Relaxed structures: CaB2HfO6

Biaxial strain was applied to CaB2HfO6 in the (0001) plane. Positive strain is tensile. The atoms and the rest of the lattice relaxed, so that the only stress is the imposed one.

CaB2HfO6 (R-3c), relaxed in r2SCAN+SOC:
{"group": "R-3c", "cell": {"a": 4.901, "c": 32.704}, "sites": [["B", "12c", 0, 0, 0.1292], ["Ca", "6a", 0, 0, 0.25], ["Hf", "6b", 0, 0, 0], ["O", "36f", 0.0327, 0.2954, 0.1288]]}

CaB2HfO6 (R-3c), -1.2% biaxial strain in the (0001) plane, relaxed in r2SCAN:
{"group": "R-3c", "cell": {"a": 4.843, "c": 33.106}, "sites": [["B", "12c", 0, 0, 0.1292], ["Ca", "6a", 0, 0, 0.25], ["Hf", "6b", 0, 0, 0], ["O", "36f", 0.0287, 0.2965, 0.1288]]}

CaB2HfO6 (R-3c), -1.2% biaxial strain in the (0001) plane, relaxed in PBEsol:
{"group": "R-3c", "cell": {"a": 4.837, "c": 32.951}, "sites": [["B", "12c", 0, 0, 0.1291], ["Ca", "6a", 0, 0, 0.25], ["Hf", "6b", 0, 0, 0], ["O", "36f", 0.0277, 0.2973, 0.1287]]}

CaB2HfO6 (R-3c), -1.2% biaxial strain in the (0001) plane, relaxed in r2SCAN+SOC:
{"group": "R-3c", "cell": {"a": 4.842, "c": 33.1}, "sites": [["B", "12c", 0, 0, 0.1292], ["Ca", "6a", 0, 0, 0.25], ["Hf", "6b", 0, 0, 0], ["O", "36f", 0.0288, 0.2966, 0.1288]]}

CaB2HfO6 (R-3c), -2.4% biaxial strain in the (0001) plane, relaxed in r2SCAN:
{"group": "R-3c", "cell": {"a": 4.784, "c": 33.523}, "sites": [["B", "12c", 0, 0, 0.1292], ["Ca", "6a", 0, 0, 0.25], ["Hf", "6b", 0, 0, 0], ["O", "36f", 0.0248, 0.2977, 0.1288]]}

CaB2HfO6 (R-3c), -2.4% biaxial strain in the (0001) plane, relaxed in PBEsol:
{"group": "R-3c", "cell": {"a": 4.779, "c": 33.378}, "sites": [["B", "12c", 0, 0, 0.1292], ["Ca", "6a", 0, 0, 0.25], ["Hf", "6b", 0, 0, 0], ["O", "36f", 0.0238, 0.2985, 0.1287]]}

CaB2HfO6 (R-3c), -2.4% biaxial strain in the (0001) plane, relaxed in r2SCAN+SOC:
{"group": "R-3c", "cell": {"a": 4.783, "c": 33.517}, "sites": [["B", "12c", 0, 0, 0.1292], ["Ca", "6a", 0, 0, 0.25], ["Hf", "6b", 0, 0, 0], ["O", "36f", 0.0249, 0.2977, 0.1288]]}

CaB2HfO6 (R-3c), -3.6% biaxial strain in the (0001) plane, relaxed in r2SCAN:
{"group": "R-3c", "cell": {"a": 4.725, "c": 33.96}, "sites": [["B", "12c", 0, 0, 0.1292], ["Ca", "6a", 0, 0, 0.25], ["Hf", "6b", 0, 0, 0], ["O", "36f", 0.0209, 0.2988, 0.1289]]}

CaB2HfO6 (R-3c), -3.6% biaxial strain in the (0001) plane, relaxed in PBEsol:
{"group": "R-3c", "cell": {"a": 4.72, "c": 33.824}, "sites": [["B", "12c", 0, 0, 0.1292], ["Ca", "6a", 0, 0, 0.25], ["Hf", "6b", 0, 0, 0], ["O", "36f", 0.0199, 0.2997, 0.1288]]}

CaB2HfO6 (R-3c), -3.6% biaxial strain in the (0001) plane, relaxed in r2SCAN+SOC:
{"group": "R-3c", "cell": {"a": 4.724, "c": 33.954}, "sites": [["B", "12c", 0, 0, 0.1292], ["Ca", "6a", 0, 0, 0.25], ["Hf", "6b", 0, 0, 0], ["O", "36f", 0.021, 0.2989, 0.1289]]}

CaB2HfO6 (R-3c), -3.6% biaxial strain in the (0001) plane, other dimensions held, relaxed in r2SCAN:
{"group": "R-3c", "cell": {"a": 4.725, "c": 32.711}, "sites": [["B", "12c", 0, 0, 0.1286], ["Ca", "6a", 0, 0, 0.25], ["Hf", "6b", 0, 0, 0], ["O", "36f", 0.0214, 0.298, 0.1283]]}

CaB2HfO6 (R-3c), -3.6% biaxial strain in the (0001) plane, other dimensions held, relaxed in PBEsol:
{"group": "R-3c", "cell": {"a": 4.72, "c": 32.547}, "sites": [["B", "12c", 0, 0, 0.1285], ["Ca", "6a", 0, 0, 0.25], ["Hf", "6b", 0, 0, 0], ["O", "36f", 0.0203, 0.2988, 0.1282]]}

CaB2HfO6 (R-3c), -3.6% biaxial strain in the (0001) plane, other dimensions held, relaxed in r2SCAN+SOC:
{"group": "R-3c", "cell": {"a": 4.724, "c": 32.704}, "sites": [["B", "12c", 0, 0, 0.1286], ["Ca", "6a", 0, 0, 0.25], ["Hf", "6b", 0, 0, 0], ["O", "36f", 0.0215, 0.2981, 0.1283]]}
